Relaxed structures: CoNiCu

The amount of Mn in CoNiCu was varied, by putting it in place of one Cu atom in cells of 27 and 12 atoms. In each cell the atoms and the lattice relaxed.

Mn substituting for Cu in CoNiCu (P3m1), 11.1% Mn, spin-polarized, relaxed in PBEsol (VASP):
{"group": "R3m", "cell": {"a": 7.407, "c": 18.265}, "sites": [["Co", "9b", 0.1102, 0.5551, 0.5539], ["Co", "9b", 0.1104, 0.5552, 0.2205], ["Co", "9b", 0.1108, 0.2216, 0.2198], ["Cu", "3a", 0, 0, 0.3335], ["Cu", "3a", 0, 0, 0.6672], ["Cu", "18c", 0, 0.3349, 0.0002], ["Mn", "3a", 0, 0, 0.999], ["Ni", "9b", 0.222, 0.111, 0.112], ["Ni", "9b", 0.222, 0.111, 0.4465], ["Ni", "9b", 0.2221, 0.1111, 0.7802]]}

Mn substituting for Cu in CoNiCu (P3m1), 25% Mn, spin-polarized, relaxed in PBEsol (VASP):
{"group": "P3m1", "cell": {"a": 4.957, "c": 6.082}, "sites": [["Co", "1c", "2/3", "1/3", 0.6668], ["Co", "3d", 0.1665, 0.333, 0.6735], ["Cu", "3d", 0.0001, 0.5001, 0.3324], ["Mn", "1a", 0, 0, 0.3348], ["Ni", "1b", "1/3", "2/3", 0.9965], ["Ni", "3d", 0.3336, 0.1668, 0.9947]]}
